Relaxed structures: Mg2CoWO6

One point defect at a time was put into Mg2CoWO6: O vacancy (site 1 of 2); W vacancy; Li interstitial. The perfect cell has 40 atoms. Its lattice was held, and the atoms relaxed.

Mg2CoWO6 (R3), spin-polarized, relaxed in HSE06:
{"group": "R3", "cell": {"a": 5.134, "c": 13.901}, "sites": [["Co", "3a", 0, 0, 0.7832], ["Mg", "3a", 0, 0, 0.0016], ["Mg", "3a", 0, 0, 0.4992], ["O", "9b", 0.0037, 0.2919, 0.3899], ["O", "9b", 0.0316, 0.695, 0.8978], ["W", "3a", 0, 0, 0.2955]]}

A neutral O vacancy (site 1 of 2) in Mg2CoWO6 (R3), 40-atom cell, spin-polarized, relaxed in HSE06 (doubtful):
39
Lattice="0 5.9288 4.6336 -5.1345 2.9644 -4.6336 -5.1345 -2.9644 4.6336" pbc="T T T"
O -4.439 1.506 -1.418
O -6.775 3.092 -1.432
O -4.235 4.32 -1.428
W -5.154 2.98 -0.549
Mg -2.576 4.439 0.044
Mg -5.167 0.042 0.073
O -3.322 -0.179 0.703
O -8.416 -0.187 0.767
O -5.941 1.699 0.774
O -0.766 1.683 0.781
O -8.793 2.956 0.798
O -3.684 2.952 0.796
O -5.869 4.279 0.786
O -3.321 6.118 0.816
O -6.16 7.439 0.834
Co -7.739 1.483 1.632
Co -2.58 1.477 1.608
Co -5.12 5.917 1.648
Mg -5.195 2.881 2.262
Mg -7.702 7.368 2.32
Mg -2.537 7.355 2.336
O -1.958 2.986 3.142
O -4.383 -1.433 3.232
O -6.768 0.118 3.205
O -4.233 1.347 3.201
O -6.995 2.955 3.229
O -9.294 4.535 3.222
O -6.71 5.746 3.204
O -1.509 5.835 3.172
W -5.15 0.004 4.11
W -7.687 4.438 4.126
W -2.452 4.444 4.159
Mg -5.114 -2.938 4.606
Mg -2.604 1.5 4.678
O -5.87 1.292 5.409
O -6.191 4.428 5.403
O -3.331 3.156 5.476
Co -5.144 2.956 6.278
Mg -5.155 0.019 6.924

A neutral O vacancy (site 1 of 2) in Mg2CoWO6 (R3), 40-atom cell, spin-polarized, relaxed in PBEsol:
39
Lattice="0 5.9006 4.5995 -5.1101 2.9503 -4.5995 -5.1101 -2.9503 4.5995" pbc="T T T"
Mg -2.555 1.476 -2.277
Mg -7.696 1.444 -2.147
O -6.764 3.114 -1.483
O -4.177 4.276 -1.483
O -4.434 1.437 -1.444
W -5.123 2.954 -0.532
Mg -10.122 0.091 -0.014
Mg -2.575 4.406 0.018
Mg -5.162 0.045 0.067
O -3.287 -0.165 0.69
O -5.985 1.695 0.738
O -8.316 -0.136 0.759
O -0.826 1.683 0.764
O -8.727 2.895 0.753
O -3.643 2.894 0.801
O -5.803 4.304 0.767
O -3.375 6.08 0.802
O -6.048 7.352 0.854
Co -7.702 1.481 1.749
Co -2.551 1.499 1.728
Co -5.032 5.83 1.783
Mg -5.198 2.866 2.239
O -4.445 -1.481 3.138
O -6.76 0.15 3.14
O -4.18 1.34 3.106
O -7.006 2.905 3.141
O -1.906 2.985 3.131
O -6.661 5.702 3.109
O -1.635 5.757 3.136
O -9.296 4.591 3.151
W -5.134 0.032 4.098
W -7.657 4.396 4.106
W -2.323 4.434 4.264
Mg -2.57 1.47 4.577
O -3.387 3.191 5.302
O -6.127 4.33 5.34
O -5.816 1.354 5.359
Co -5.104 2.944 6.331
Mg -5.11 0.01 6.892

A neutral O vacancy (site 1 of 2) in Mg2CoWO6 (R3), 40-atom cell, spin-polarized, relaxed in r2SCAN:
39
Lattice="0 5.9165 4.6229 -5.1238 2.9582 -4.6229 -5.1238 -2.9582 4.6229" pbc="T T T"
O -6.782 3.089 -1.456
O -4.426 1.492 -1.429
O -4.213 4.318 -1.439
W -5.153 2.977 -0.548
Mg -10.204 0.032 -0.025
Mg -5.162 0.042 0.049
Mg -2.575 4.423 0.027
O -3.311 -0.156 0.686
O -8.389 -0.171 0.775
O -5.945 1.689 0.769
O -0.781 1.668 0.782
O -8.762 2.943 0.796
O -3.664 2.938 0.802
O -5.854 4.283 0.775
O -3.332 6.094 0.82
O -6.136 7.401 0.837
Co -2.575 1.478 1.634
Co -7.72 1.484 1.654
Co -5.093 5.883 1.699
Mg -5.18 2.887 2.258
Mg -7.691 7.34 2.344
Mg -2.546 7.366 2.327
O -1.943 2.976 3.137
O -1.529 5.813 3.144
O -4.384 -1.447 3.213
O -6.768 0.124 3.186
O -4.209 1.354 3.176
O -6.984 2.927 3.2
O -9.298 4.542 3.21
O -6.688 5.73 3.178
W -5.142 0.013 4.106
W -7.67 4.414 4.122
W -2.421 4.451 4.172
Mg -2.601 1.503 4.646
O -5.855 1.306 5.397
O -6.164 4.402 5.387
O -3.338 3.159 5.454
Co -5.128 2.952 6.31
Mg -5.141 0.019 6.917

A neutral W vacancy in Mg2CoWO6 (R3), 40-atom cell, spin-polarized, relaxed in HSE06:
{"group": "R3", "cell": {"a": 10.269, "c": 13.901}, "sites": [["Co", "3a", 0, 0, 0.7843], ["Co", "9b", 0.0092, 0.4988, 0.7908], ["Mg", "3a", 0, 0, 0.0077], ["Mg", "3a", 0, 0, 0.4776], ["Mg", "9b", 0.0274, 0.521, 0.0024], ["Mg", "9b", 0.1656, 0.3343, 0.8348], ["O", "9b", 0.0004, 0.6752, 0.5678], ["O", "9b", 0.0011, 0.3524, 0.3878], ["O", "9b", 0.0158, 0.1817, 0.5569], ["O", "9b", 0.0203, 0.8331, 0.7231], ["O", "9b", 0.0397, 0.2092, 0.2113], ["O", "9b", 0.1595, 0.6809, 0.729], ["O", "9b", 0.17, 0.0199, 0.9021], ["O", "9b", 0.1856, 0.7056, 0.0675], ["W", "9b", 0.0073, 0.5054, 0.2946]]}

A neutral W vacancy in Mg2CoWO6 (R3), 40-atom cell, spin-polarized, relaxed in PBEsol:
{"group": "R3", "cell": {"a": 10.22, "c": 13.798}, "sites": [["Co", "3a", 0, 0, 0.788], ["Co", "9b", 0.0059, 0.4988, 0.7953], ["Mg", "3a", 0, 0, 0.0068], ["Mg", "3a", 0, 0, 0.4788], ["Mg", "9b", 0.0267, 0.5187, 0.0025], ["Mg", "9b", 0.1671, 0.335, 0.8367], ["O", "9b", 0.0106, 0.1824, 0.5557], ["O", "9b", 0.0141, 0.6696, 0.2317], ["O", "9b", 0.0187, 0.8386, 0.7232], ["O", "9b", 0.0193, 0.3358, 0.721], ["O", "9b", 0.0366, 0.2032, 0.2135], ["O", "9b", 0.157, 0.6809, 0.7261], ["O", "9b", 0.1667, 0.0196, 0.8976], ["O", "9b", 0.1846, 0.1481, 0.4005], ["W", "9b", 0.0056, 0.5031, 0.2962]]}

A neutral W vacancy in Mg2CoWO6 (R3), 40-atom cell, spin-polarized, relaxed in r2SCAN:
{"group": "R3", "cell": {"a": 10.248, "c": 13.869}, "sites": [["Co", "3a", 0, 0, 0.7861], ["Co", "9b", 0.0074, 0.4988, 0.7936], ["Mg", "3a", 0, 0, 0.0059], ["Mg", "3a", 0, 0, 0.4787], ["Mg", "9b", 0.027, 0.5199, 0.0023], ["Mg", "9b", 0.1661, 0.334, 0.8351], ["O", "9b", 0.0006, 0.352, 0.3881], ["O", "9b", 0.0111, 0.6685, 0.2327], ["O", "9b", 0.0125, 0.1813, 0.5565], ["O", "9b", 0.0188, 0.8342, 0.723], ["O", "9b", 0.0374, 0.2059, 0.2127], ["O", "9b", 0.1592, 0.6812, 0.7272], ["O", "9b", 0.1684, 0.019, 0.9], ["O", "9b", 0.1854, 0.1478, 0.4008], ["W", "9b", 0.0066, 0.5045, 0.2954]]}

A neutral Li interstitial in Mg2CoWO6 (R3), 40-atom cell, spin-polarized, relaxed in HSE06:
{"group": "R3", "cell": {"a": 10.269, "c": 13.901}, "sites": [["Co", "3a", 0, 0, 0.7773], ["Co", "9b", 0.0039, 0.5016, 0.788], ["Li", "3a", 0, 0, 0.1336], ["Mg", "3a", 0, 0, 0.5128], ["Mg", "3a", 0, 0, 0.9741], ["Mg", "9b", 0.1653, 0.3333, 0.8332], ["Mg", "9b", 0.1666, 0.3359, 0.3341], ["O", "9b", 0.0014, 0.6799, 0.5651], ["O", "9b", 0.013, 0.1589, 0.2322], ["O", "9b", 0.0236, 0.8331, 0.7231], ["O", "9b", 0.0238, 0.3391, 0.7224], ["O", "9b", 0.1475, 0.1472, 0.3946], ["O", "9b", 0.1513, 0.483, 0.2321], ["O", "9b", 0.1695, 0.016, 0.8913], ["O", "9b", 0.1764, 0.6864, 0.7231], ["W", "3a", 0, 0, 0.3114], ["W", "9b", 0.1678, 0.8315, 0.6297]]}

A neutral Li interstitial in Mg2CoWO6 (R3), 40-atom cell, spin-polarized, relaxed in PBEsol:
{"group": "R3", "cell": {"a": 10.22, "c": 13.798}, "sites": [["Co", "3a", 0, 0, 0.7841], ["Co", "9b", 0.0049, 0.5027, 0.7927], ["Li", "3a", 0, 0, 0.1349], ["Mg", "3a", 0, 0, 0.5132], ["Mg", "3a", 0, 0, 0.9731], ["Mg", "9b", 0.0002, 0.4991, 0.0008], ["Mg", "9b", 0.1659, 0.3359, 0.8348], ["O", "9b", 0.0136, 0.6683, 0.2302], ["O", "9b", 0.0158, 0.1618, 0.2308], ["O", "9b", 0.0237, 0.3446, 0.7218], ["O", "9b", 0.0242, 0.838, 0.7216], ["O", "9b", 0.1497, 0.48, 0.2302], ["O", "9b", 0.1527, 0.1473, 0.3962], ["O", "9b", 0.1699, 0.0194, 0.8873], ["O", "9b", 0.1737, 0.684, 0.7223], ["W", "3a", 0, 0, 0.3133], ["W", "9b", 0.1672, 0.3347, 0.6303]]}

A neutral Li interstitial in Mg2CoWO6 (R3), 40-atom cell, spin-polarized, relaxed in r2SCAN:
{"group": "R3", "cell": {"a": 10.248, "c": 13.869}, "sites": [["Co", "3a", 0, 0, 0.7851], ["Co", "9b", 0.005, 0.5032, 0.7885], ["Li", "3a", 0, 0, 0.1335], ["Mg", "3a", 0, 0, 0.5123], ["Mg", "3a", 0, 0, 0.973], ["Mg", "9b", 0.0005, 0.4972, 0.5003], ["Mg", "9b", 0.1656, 0.3342, 0.3337], ["O", "9b", 0.0111, 0.6677, 0.2309], ["O", "9b", 0.0134, 0.1603, 0.2318], ["O", "9b", 0.0227, 0.3408, 0.7227], ["O", "9b", 0.0238, 0.8338, 0.7214], ["O", "9b", 0.1489, 0.1478, 0.3959], ["O", "9b", 0.1511, 0.482, 0.2314], ["O", "9b", 0.1713, 0.0192, 0.8903], ["O", "9b", 0.176, 0.1572, 0.0564], ["W", "3a", 0, 0, 0.3117], ["W", "9b", 0.0001, 0.5013, 0.2968]]}
